Relaxed structures: Si2N2O

In Si2N2O, one N atom in 16 was replaced by C, S or Ge. All runs used one cell of 40 atoms, in which the atoms and the lattice relaxed.

C substituting for N in Si2N2O (Cmc21), 1 in 16, spin-polarized, relaxed in PBE:
40
Lattice="-0.0192 -5.5706 -4.9249 0.0042 5.5705 -4.9248 8.9731 0.019 0.0138" pbc="T T T"
O -0.005 1.146 -8.769
Si 1.587 0.831 -8.513
Si 7.375 0.855 -8.508
N 2.526 -2.079 -6.804
N 6.467 -2.078 -6.822
N 1.966 0.7 -6.823
N 6.998 0.711 -6.818
O 4.504 -3.916 -6.271
O -0.004 -1.15 -6.3
O 4.489 1.629 -6.299
Si 1.588 -0.825 -6.065
Si 2.902 1.954 -6.064
Si 2.921 -3.58 -6.008
Si 6.096 -3.596 -6.045
Si 7.379 -0.811 -6.049
Si 6.072 1.97 -6.049
N 6.469 -3.442 -4.356
N 1.969 -0.686 -4.383
N 6.98 -0.666 -4.36
N 2.511 2.107 -4.384
N 6.452 2.12 -4.358
N 6.972 4.916 -4.353
N 2.515 -3.461 -4.324
N 1.951 4.852 -4.312
O 8.952 1.185 -3.875
O 4.47 -1.614 -3.82
O 4.484 3.941 -3.814
Si 2.877 -1.93 -3.576
Si 6.062 -1.929 -3.586
Si 1.572 0.843 -3.647
Si 7.371 0.853 -3.596
Si 2.898 3.606 -3.574
Si 6.077 3.639 -3.581
N 2.5 -2.094 -1.889
N 6.429 -2.075 -1.894
C 1.958 0.687 -1.881
N 7.021 0.703 -1.896
O 8.931 -1.223 -1.299
Si 1.541 -0.891 -1.074
Si 7.354 -0.826 -1.114

S substituting for N in Si2N2O (Cmc21), 1 in 16, spin-polarized, relaxed in PBE:
40
Lattice="-0.1535 -5.5449 -4.9342 0.0311 5.529 -4.9164 9.125 0.1486 0.1113" pbc="T T T"
O -0.042 1.083 -8.691
Si 1.575 0.849 -8.466
Si 7.469 0.944 -8.434
N 6.623 -1.97 -6.814
N 1.981 0.709 -6.774
N 7.056 0.803 -6.758
N 2.532 -2.075 -6.746
O -0.023 -1.135 -6.283
O 4.661 -3.66 -6.152
O 4.528 1.695 -6.244
Si 3.032 -3.618 -5.964
Si 6.25 -3.461 -5.998
Si 1.577 -0.832 -6.031
Si 7.49 -0.704 -6.002
Si 2.932 1.968 -6.029
Si 6.116 2.049 -5.993
O 9.015 4.136 -5.977
N 2.524 -3.425 -4.262
N 6.613 -3.292 -4.313
N 1.94 -0.658 -4.33
N 7.023 -0.568 -4.327
N 2.525 2.114 -4.333
N 6.504 2.21 -4.308
N 2.026 4.828 -4.27
N 7.089 5.017 -4.296
O 8.996 1.295 -4.125
O 4.485 -1.561 -3.763
Si 1.424 0.894 -3.766
O 4.588 3.977 -3.724
Si 7.459 0.944 -3.603
Si 2.887 -1.889 -3.536
Si 6.098 -1.815 -3.545
Si 3.005 3.6 -3.501
Si 6.204 3.733 -3.514
N 7.212 0.761 -1.883
N 2.484 -2.017 -1.845
N 6.447 -1.953 -1.846
S 1.057 1.003 -1.677
Si 7.445 -0.773 -1.055
Si 1.397 -1.004 -0.96

Ge substituting for N in Si2N2O (Cmc21), 1 in 16, spin-polarized, relaxed in PBE:
40
Lattice="-0.1288 -5.5864 -4.9747 0.0183 5.5812 -4.9689 9.0045 0.1192 0.1014" pbc="T T T"
N 1.834 -0.717 -9.192
O -0.058 1.153 -8.795
Si 1.553 0.888 -8.528
Si 7.343 0.908 -8.54
N 6.494 -2.06 -6.88
N 6.952 0.74 -6.852
N 2.636 -1.957 -6.772
N 1.915 0.785 -6.827
O -0.002 -1.168 -6.381
O 4.514 -3.901 -6.263
O 4.47 1.68 -6.345
Si 6.12 -3.574 -6.08
Si 1.581 -0.769 -6.094
Si 7.387 -0.772 -6.083
Si 2.897 2.037 -6.108
Si 6.05 2.018 -6.077
O 8.877 4.037 -6.001
Si 2.968 -3.455 -5.909
Si 1.381 4.542 -5.85
N 6.459 -3.394 -4.38
N 1.935 -0.622 -4.4
N 6.95 -0.641 -4.393
N 2.496 2.2 -4.424
N 6.401 2.167 -4.37
N 6.994 5.005 -4.361
O 8.853 1.256 -4.268
N 2.543 -3.389 -4.209
Si 1.41 0.958 -3.861
O 4.44 -1.531 -3.796
O 4.539 4.002 -3.813
Si 7.36 0.888 -3.676
Si 6.029 -1.885 -3.596
Si 6.129 3.701 -3.577
Si 2.841 -1.822 -3.514
Si 2.969 3.649 -3.524
N 6.387 -2.035 -1.894
N 7.157 0.714 -1.917
N 2.485 -1.989 -1.826
Ge 1.244 1.063 -1.651
Si 7.363 -0.85 -1.076
